Tetragonal TiTaPtAl5 from first principles

This crystal was built from TiTaRuAl5 (P4/mmm; itself made from TiTaAl6 by substitution) by replacing Ru by Pt.

The geometry is from r2SCAN (our DFT code, 500 eV cutoff) under symmetry constraints. Values from PBEsol (our DFT code) follow a separate relaxation.

Computing times, on virtual CPUs of a shared Intel Xeon server
Method | k-points | One run
r2SCAN (our DFT code) | 10×10×5 | 55 s on 1 CPU
r2SCAN (VASP) | 10×10×5 | not given
PBEsol (our DFT code) | 10×10×5 | 33 s on 1 CPU
rSCAN (GPAW) | 10×10×5 | not given
HLE17 (VASP) | 10×10×5 | not given
HSE06 (our DFT code) | 8×8×4 | 56 s on 4 CPUs
PBEsol+DMFT (w2dynamics) | 10×10×4 | not given
One run is the wall time to compute the 8-atom cell from scratch, at fixed geometry with those k-points, plus any analysis of its bands, orbitals and charges, which differs between methods. DMFT's k-points and times are for primitive cells, which can have fewer atoms, and one run covers its bands and all the iterations of its loop.

The resistivity is only the part that phonons cause in a perfect, ordered crystal, by the Boltzmann equation with harmonic phonons and no thermal expansion. In tests, half of 74 compounds measured 1.1 to 2 times r2SCAN's value, or 1.2 to 2.1 times PBEsol's, in part from their defects. A quarter measured more, carbides often several times as much, and a few about a third less than was computed. Spin-orbit coupling is left out, and can matter with Pt or Ta: in tests with Ta, W, Re, Ir and Pt, leaving it out put the resistivity 4 to 36% low. With a mean free path under about 3 nm a real metal's resistivity begins to saturate. That is left out, and may be why PBEsol puts titanium's and vanadium's about 25% high. The mean over directions is the inverse of the mean conductivity, and is near a polycrystal's value.

data_TiTaPtAl5
_symmetry_space_group_name_H-M 'P4/mmm'
_symmetry_Int_Tables_number 123
_cell_length_a 3.837
_cell_length_b 3.837
_cell_length_c 8.455
_cell_angle_alpha 90
_cell_angle_beta 90
_cell_angle_gamma 90
loop_
_atom_site_label
_atom_site_fract_x
_atom_site_fract_y
_atom_site_fract_z
Al1 0.5 0.5 0
Al2 0 0.5 0.2537
Ti1 0.5 0.5 0.5
Pt1 0 0 0.5
Ta1 0 0 0

Property | Method and value
Formation energy (eV/atom) | r2SCAN gives −0.430, PBEsol gives −0.389
Volume per atom (Å³) | r2SCAN gives 15.56, PBEsol gives 15.44
Resistivity from phonons at 300 K (mean over directions), in μΩ cm | PBEsol gives 88.4
Bulk modulus (GPa) | PBEsol gives 142

It has no band gap in r2SCAN, and the states at the Fermi level are mainly Ti d and Ta d. It has none in HSE06 either. Dynamical mean-field theory (PBEsol+DMFT in w2dynamics; U = 3.7 eV and J = 0.57 eV on Ti d) describes the paramagnet at 600 K. Such results depend on U and J. The paramagnet is a Fermi liquid. It has a mass enhancement of 1.2 and no large unscreened d moment.

At 0 K, PBEsol finds no imaginary vibration in a supercell of 256 atoms, though the machine-learned potential SevenNet-l3i5 finds it unstable, with imaginary vibration at the zone centre (down to 138i cm⁻¹).